Relaxed structures: TaNb5As2P4

One point defect at a time was put into TaNb5As2P4: P vacancy (site 3 of 4); As-on-Nb antisite (site 3 of 5); Ta vacancy. The perfect cell has 48 atoms. Its lattice was held, and the atoms relaxed.

A neutral P vacancy (site 3 of 4) in TaNb5As2P4 (P1), 48-atom cell, relaxed in r2SCAN:
47
Lattice="0 6.7489 0.0004 -6.7475 3.3745 0.0016 1.6834 1.6882 17.3567" pbc="T T T"
As -5.061 3.374 1.942
As -1.687 3.374 1.94
As -5.06 6.749 1.942
As -1.686 6.75 1.941
Nb -0.002 1.688 2.98
Nb -3.38 5.061 2.975
Nb -0.002 5.061 2.971
Nb -3.37 8.436 2.979
P -1.647 1.688 4.915
P -5.1 5.062 4.915
P -1.697 5.061 4.862
P -5.05 8.437 4.863
Ta -3.374 3.375 5.808
Ta 0.001 3.421 5.806
Ta -3.375 6.75 5.807
Ta -0.001 6.702 5.806
P -3.459 5.065 7.711
P -0.003 5.064 7.688
P -3.295 8.436 7.713
Nb -1.71 3.442 8.6
Nb -1.709 6.685 8.601
Nb -5.046 6.816 8.603
Nb -5.045 10.063 8.601
As -3.376 3.374 10.601
As -0.003 3.363 10.566
As -3.376 6.749 10.602
As -0.003 6.761 10.568
Nb -5.071 5.062 11.633
Nb -1.686 5.062 11.623
Nb -5.07 8.435 11.625
Nb -1.685 8.436 11.633
P -1.686 3.376 13.524
P -1.687 6.748 13.524
P -5.065 6.75 13.524
P -5.065 10.123 13.524
Nb -3.376 5.061 14.459
Nb -0.003 5.062 14.462
Nb -3.377 8.438 14.461
Nb -0.002 8.436 14.463
P -5.062 5.062 16.369
P -1.69 5.063 16.37
P -5.062 8.436 16.369
P -1.689 8.435 16.369
Nb -0.002 3.376 17.288
Nb -3.376 6.749 17.291
Nb -0.002 6.749 17.29
Nb -3.376 10.124 17.288

A neutral P vacancy (site 3 of 4) in TaNb5As2P4 (P1), 48-atom cell, relaxed in PBEsol:
47
Lattice="0 6.7119 0.001 -6.7072 3.356 0.0032 1.6699 1.6804 17.1355" pbc="T T T"
As -5.032 3.356 1.917
As -1.678 3.356 1.915
As -5.032 6.712 1.917
As -1.678 6.713 1.915
Nb -0.002 1.678 2.935
Nb -3.36 5.034 2.932
Nb -0.003 5.033 2.928
Nb -3.351 8.39 2.936
P -1.644 1.679 4.846
P -5.065 5.034 4.847
P -1.684 5.034 4.801
P -5.024 8.392 4.803
Ta -3.355 3.358 5.727
Ta 0 3.394 5.732
Ta -3.356 6.713 5.726
Ta -0.001 6.675 5.734
P -3.425 5.038 7.62
P -0.006 5.036 7.601
P -3.293 8.39 7.622
Nb -1.695 3.41 8.49
Nb -1.692 6.663 8.492
Nb -5.024 6.765 8.493
Nb -5.025 10.021 8.492
As -0.005 3.347 10.445
As -0.005 6.724 10.448
As -3.359 3.357 10.466
As -3.358 6.713 10.468
Nb -5.039 5.036 11.494
Nb -1.679 5.035 11.481
Nb -5.039 8.39 11.484
Nb -1.679 8.391 11.493
P -1.68 3.359 13.359
P -5.039 6.715 13.361
P -1.68 6.712 13.36
P -5.038 10.068 13.361
Nb -3.359 5.035 14.271
Nb -0.006 5.035 14.275
Nb -3.36 8.392 14.274
Nb -0.005 8.391 14.274
P -5.035 5.035 16.165
P -1.683 5.037 16.165
P -5.035 8.392 16.166
P -1.682 8.391 16.164
Nb -0.005 3.359 17.061
Nb -3.358 6.714 17.065
Nb -0.004 6.714 17.063
Nb -3.358 10.071 17.062

A neutral As-on-Nb antisite (site 3 of 5) in TaNb5As2P4 (P1), 48-atom cell, relaxed in r2SCAN:
48
Lattice="0 6.7489 0.0004 -6.7475 3.3745 0.0016 1.6834 1.6882 17.3567" pbc="T T T"
As -5.062 3.375 1.945
As -1.687 3.375 1.94
As -5.061 6.75 1.943
As -1.687 6.75 1.941
Nb -0.003 1.688 2.965
Nb -3.372 5.062 2.965
Nb -0.004 5.062 2.965
Nb -3.369 8.437 2.966
P -5.062 5.067 4.843
P -5.06 8.426 4.844
P -1.688 1.686 4.854
P -1.687 5.061 4.851
Ta -3.365 3.372 5.78
Ta -0.005 3.373 5.801
Ta -3.371 6.746 5.801
Ta -0.01 6.744 5.778
P -0.081 1.635 7.661
P -3.296 5.011 7.661
P -0.072 5.111 7.672
P -3.309 8.488 7.671
As -5.063 6.717 8.038
Nb -1.71 3.374 8.646
Nb -1.668 6.748 8.648
Nb -5.061 10.126 8.59
As -3.419 3.377 10.649
As 0 3.378 10.609
As -3.375 6.754 10.611
As 0.044 6.755 10.646
Nb -5.062 5.066 11.722
Nb -1.688 5.066 11.669
Nb -5.065 8.437 11.721
Nb -1.687 8.44 11.667
P -1.685 3.378 13.549
P -1.696 6.753 13.549
P -5.065 6.753 13.584
P -5.064 10.126 13.581
Nb -3.373 5.062 14.494
Nb -0.006 5.067 14.493
Nb -3.373 8.439 14.495
Nb -0.008 8.437 14.495
P -5.064 5.063 16.394
P -1.691 5.063 16.392
P -5.064 8.439 16.395
P -1.69 8.439 16.393
Nb -0.004 3.377 17.302
Nb -3.377 6.751 17.304
Nb -0.003 6.751 17.302
Nb -3.379 10.126 17.305

A neutral As-on-Nb antisite (site 3 of 5) in TaNb5As2P4 (P1), 48-atom cell, relaxed in PBEsol:
48
Lattice="0 6.7119 0.001 -6.7072 3.356 0.0032 1.6699 1.6804 17.1355" pbc="T T T"
As -5.033 3.357 1.923
As -1.678 3.357 1.916
As -5.032 6.713 1.92
As -1.678 6.713 1.918
Nb -0.004 1.679 2.924
Nb -3.353 5.034 2.925
Nb -0.004 5.033 2.925
Nb -3.351 8.39 2.926
P -1.679 1.678 4.795
P -5.033 5.042 4.788
P -1.678 5.034 4.793
P -5.03 8.378 4.789
Ta -3.348 3.354 5.707
Ta -0.008 3.355 5.728
Ta -3.35 6.71 5.729
Ta -0.009 6.707 5.706
P -0.083 1.631 7.578
P -3.278 4.989 7.579
P -0.072 5.077 7.589
P -3.291 8.436 7.588
As -5.033 6.682 7.995
Nb -1.7 3.355 8.535
Nb -1.66 6.712 8.536
Nb -5.033 10.072 8.49
As -3.397 3.36 10.518
As 0.016 3.362 10.458
As -3.375 6.717 10.461
As 0.037 6.719 10.515
Nb -1.68 5.039 11.505
Nb -1.679 8.395 11.502
Nb -5.034 5.036 11.568
Nb -5.036 8.396 11.567
P -1.676 3.36 13.373
P -5.038 6.717 13.414
P -1.69 6.717 13.373
P -5.036 10.072 13.416
Nb -3.354 5.036 14.303
Nb -0.011 5.041 14.301
Nb -3.354 8.394 14.304
Nb -0.013 8.392 14.303
P -5.037 5.036 16.187
P -1.684 5.037 16.185
P -5.037 8.394 16.187
P -1.683 8.394 16.186
Nb -0.006 3.36 17.077
Nb -3.361 6.716 17.08
Nb -0.006 6.715 17.077
Nb -3.361 10.072 17.081

A neutral Ta vacancy in TaNb5As2P4 (P1), 48-atom cell, relaxed in r2SCAN:
47
Lattice="0 6.7489 0.0004 -6.7475 3.3745 0.0016 1.6834 1.6882 17.3567" pbc="T T T"
As -5.046 3.374 1.924
As -1.702 6.748 1.923
As -1.659 3.374 1.966
As -5.091 6.748 1.966
Nb 0 1.621 2.997
Nb -3.375 5.061 2.977
Nb -0.002 5.125 2.999
Nb -3.375 8.434 2.982
P -1.712 1.697 4.874
P -1.707 5.046 4.878
P -5.042 5.072 4.875
P -5.042 8.423 4.879
Ta -3.406 3.378 5.766
Ta -3.344 6.746 5.765
Ta -0.002 6.751 5.769
P -0.003 1.671 7.62
P -0.003 5.086 7.618
P -3.375 5.064 7.686
P -3.376 8.438 7.684
Nb -1.664 3.375 8.604
Nb -5.084 6.751 8.603
Nb -1.656 6.753 8.612
Nb -5.095 10.126 8.612
As -3.375 3.375 10.594
As -0.001 3.377 10.608
As -3.376 6.75 10.594
As 0 6.75 10.625
Nb -5.056 5.065 11.648
Nb -1.694 5.06 11.647
Nb -1.694 8.44 11.648
Nb -5.057 8.435 11.65
P -1.689 3.375 13.534
P -5.064 6.748 13.535
P -1.692 6.75 13.534
P -5.062 10.125 13.535
Nb -3.379 5.061 14.469
Nb -0.004 5.062 14.464
Nb -3.377 8.437 14.466
Nb -0.003 8.435 14.467
P -5.064 5.062 16.382
P -1.689 5.061 16.378
P -5.063 8.435 16.378
P -1.69 8.436 16.379
Nb -0.002 3.381 17.296
Nb -0.001 6.745 17.297
Nb -3.378 6.755 17.298
Nb -3.377 10.119 17.298

A neutral Ta vacancy in TaNb5As2P4 (P1), 48-atom cell, relaxed in PBEsol:
47
Lattice="0 6.7119 0.001 -6.7072 3.356 0.0032 1.6699 1.6804 17.1355" pbc="T T T"
As -5.02 3.355 1.911
As -1.655 3.356 1.94
As -5.056 6.711 1.941
As -1.69 6.711 1.909
Nb -3.355 5.033 2.943
Nb -3.356 8.388 2.948
Nb 0 1.629 2.955
Nb -0.002 5.081 2.957
P -1.686 1.709 4.824
P -1.682 4.998 4.828
P -5.028 5.065 4.826
P -5.029 8.358 4.831
Ta -3.402 3.36 5.695
Ta -3.308 6.71 5.694
Ta -0.003 6.715 5.689
P -0.005 1.68 7.507
P -0.005 5.04 7.507
P -3.357 5.036 7.598
P -3.358 8.392 7.596
Nb -1.659 3.357 8.489
Nb -5.054 6.714 8.489
Nb -1.647 6.716 8.494
Nb -5.069 10.071 8.495
As -3.358 3.358 10.459
As -0.003 3.36 10.474
As -3.357 6.714 10.46
As -0.003 6.714 10.489
Nb -5.028 5.038 11.497
Nb -1.687 5.035 11.496
Nb -5.03 8.39 11.499
Nb -1.686 8.394 11.497
P -1.681 3.358 13.366
P -5.036 6.713 13.368
P -1.685 6.714 13.367
P -5.034 10.07 13.369
Nb -3.361 5.035 14.282
Nb -0.006 5.036 14.277
Nb -3.359 8.392 14.28
Nb -0.005 8.39 14.28
P -5.036 5.036 16.178
P -1.681 5.035 16.173
P -5.035 8.391 16.175
P -1.682 8.392 16.174
Nb -0.005 3.363 17.074
Nb -3.36 6.718 17.076
Nb -0.004 6.711 17.075
Nb -3.359 10.067 17.076
